Relaxed structures: Be4TiV

The amount of Zr in Be4TiV was varied, by putting it in place of one Ti atom in cells of 48 and 24 atoms. In each cell the atoms and the lattice relaxed.

Zr substituting for Ti in Be4TiV (F-43m), 12.5% Zr, spin-polarized, relaxed in PBEsol (Quantum ESPRESSO):
{"group": "F-43m", "cell": {"a": 12.567}, "sites": [["Be", "16e", 0.1878, 0.1878, 0.3122], ["Be", "16e", 0.1882, 0.1882, 0.8118], ["Be", "48h", 0.0621, 0.0621, 0.3125], ["Be", "48h", 0.0636, 0.0636, 0.8091], ["Ti", "4b", 0, 0, 0.5], ["Ti", "24g", 0.0002, 0.25, 0.25], ["V", "16e", 0.1246, 0.1246, 0.6246], ["V", "16e", 0.1269, 0.1269, 0.1269], ["Zr", "4a", 0, 0, 0]]}

Zr substituting for Ti in Be4TiV (F-43m), 25% Zr, spin-polarized, relaxed in PBEsol (Quantum ESPRESSO):
{"group": "P-43m", "cell": {"a": 6.311}, "sites": [["Be", "4e", 0.3764, 0.3764, 0.3764], ["Be", "12i", 0.1271, 0.1271, 0.3812], ["Ti", "3c", 0, 0.5, 0.5], ["V", "4e", 0.2533, 0.2533, 0.7467], ["Zr", "1a", 0, 0, 0]]}
